Relaxed structures: Se

In pure Se, a fraction x of the Se atoms was replaced by Te. Every composition used one cell of 6 atoms, and the atoms and the lattice relaxed.

Se (C2), relaxed in r2SCAN+D3(BJ) (VASP):
{"group": "C2", "cell": {"a": 7.471, "b": 4.321, "c": 5.021, "beta": 90.01}, "sites": [["Se", "2b", 0, 0.7731, 0.5], ["Se", "4c", 0.1135, 0.1134, 0.8333]]}

Se (C2), relaxed in PBEsol+D3(BJ) (GPAW) (doubtful: it relaxed to a cell whose proportions differ from the given one's by over 8%):
{"group": "C2", "cell": {"a": 6.706, "b": 3.873, "c": 5.144, "beta": 90.01}, "sites": [["Se", "2b", 0, 0.7373, 0.5], ["Se", "4c", 0.1314, 0.1313, 0.8333]]}

TeSe2 (C2), relaxed in PBE+D3(BJ) (VASP) (doubtful: it relaxed to a cell whose proportions differ from the given one's by over 8%):
{"group": "C2", "cell": {"a": 7.186, "b": 4.064, "c": 5.423, "beta": 91.24}, "sites": [["Se", "4c", 0.1263, 0.8594, 0.163], ["Te", "2b", 0, 0.2813, 0.5]]}

TeSe2 (C2), relaxed in PBEsol+D3(BJ) (GPAW) (doubtful: it relaxed to a cell whose proportions differ from the given one's by over 8%):
{"group": "C2", "cell": {"a": 6.885, "b": 3.928, "c": 5.419, "beta": 91.01}, "sites": [["Se", "4c", 0.1329, 0.8523, 0.1643], ["Te", "2b", 0, 0.2954, 0.5]]}

TeSe2 (C2), relaxed in LDA (CP2K) (doubtful: it relaxed to a cell whose proportions differ from the given one's by over 8%):
{"group": "C2", "cell": {"a": 7.125, "b": 4.033, "c": 5.374, "beta": 90.83}, "sites": [["Se", "4c", 0.1287, 0.8547, 0.1606], ["Te", "2b", 0, 0.2906, 0.5]]}

Te2Se (C2), relaxed in PBE+D3(BJ) (VASP):
{"group": "C2", "cell": {"a": 7.22, "b": 4.236, "c": 5.69, "beta": 90.6}, "sites": [["Se", "2b", 0, 0.7355, 0.5], ["Te", "4c", 0.1467, 0.1323, 0.8278]]}

Te2Se (C2), relaxed in PBEsol+D3(BJ) (GPAW) (doubtful: it relaxed to a cell whose proportions differ from the given one's by over 8%):
{"group": "C2", "cell": {"a": 7.008, "b": 4.075, "c": 5.676, "beta": 90.29}, "sites": [["Se", "2b", 0, 0.7245, 0.5], ["Te", "4c", 0.152, 0.1378, 0.8279]]}

Te2Se (C2), relaxed in LDA (CP2K):
{"group": "C2", "cell": {"a": 7.224, "b": 4.239, "c": 5.635, "beta": 90.45}, "sites": [["Se", "2b", 0, 0.7317, 0.5], ["Te", "4c", 0.1488, 0.1342, 0.8265]]}

Te5Se (C2), relaxed in r2SCAN+D3(BJ) (VASP):
{"group": "C2", "cell": {"a": 13.778, "b": 4.488, "c": 7.628, "beta": 123.05}, "sites": [["Se", "2b", 0, 0.6116, 0.5], ["Te", "2a", 0, 0.0515, 0], ["Te", "4c", 0.1617, 0.9606, 0.5296], ["Te", "4c", 0.1684, 0.4579, 0.0333]]}

Te5Se (C2), relaxed in PBEsol+D3(BJ) (GPAW) (doubtful: it relaxed to a cell whose proportions differ from the given one's by over 8%):
{"group": "C2", "cell": {"a": 13.624, "b": 4.145, "c": 7.123, "beta": 121.41}, "sites": [["Se", "2a", 0, 0.9118, 0], ["Te", "2b", 0, 0.3608, 0.5], ["Te", "4c", 0.164, 0.3066, 0.0185], ["Te", "4c", 0.1666, 0.8071, 0.512]]}

Te5Se (C2), relaxed in LDA (CP2K):
{"group": "C2", "cell": {"a": 13.68, "b": 4.315, "c": 7.375, "beta": 122.39}, "sites": [["Se", "2b", 0, 0.5854, 0.5], ["Te", "2a", 0, 0.0337, 0], ["Te", "4c", 0.1626, 0.9687, 0.5204], ["Te", "4c", 0.1671, 0.4718, 0.0163]]}

Te (C2), relaxed in r2SCAN+D3(BJ) (VASP):
{"group": "C2", "cell": {"a": 7.733, "b": 4.468, "c": 5.937, "beta": 90.01}, "sites": [["Te", "2b", 0, 0.7348, 0.5], ["Te", "4c", 0.1327, 0.1326, 0.8333]]}

Te (C2), relaxed in PBEsol+D3(BJ) (GPAW):
{"group": "C2", "cell": {"a": 7.229, "b": 4.174, "c": 5.95, "beta": 90.02}, "sites": [["Te", "2b", 0, 0.2942, 0.5], ["Te", "4c", 0.1471, 0.8529, 0.1668]]}

Te (C2), relaxed in LDA (CP2K):
{"group": "C2", "cell": {"a": 7.509, "b": 4.335, "c": 5.92, "beta": 90.03}, "sites": [["Te", "2b", 0, 0.2878, 0.5], ["Te", "4c", 0.144, 0.8561, 0.1668]]}
